Relaxed structures: LiAu

In LiAu, every Au atom was replaced by Ni, Cu or Zn. Each began in the structure of LiAu, and the atoms and the lattice relaxed within its symmetry.

LiNi (Pm-3m), unstable to distortion according to a learned potential, relaxed in PBEsol (GPAW) (doubtful):
{"group": "Pm-3m", "cell": {"a": 2.79}, "sites": [["Li", "1b", 0.5, 0.5, 0.5], ["Ni", "1a", 0, 0, 0]]}

LiCu (Pm-3m), unstable to distortion according to a learned potential, relaxed in PBEsol (GPAW) (doubtful):
{"group": "Pm-3m", "cell": {"a": 2.919}, "sites": [["Cu", "1a", 0, 0, 0], ["Li", "1b", 0.5, 0.5, 0.5]]}

LiCu (Pm-3m), held on the lattice of LiAu, relaxed in PBEsol (GPAW) (doubtful):
{"group": "Pm-3m", "cell": {"a": 3.086}, "sites": [["Cu", "1a", 0, 0, 0], ["Li", "1b", 0.5, 0.5, 0.5]]}
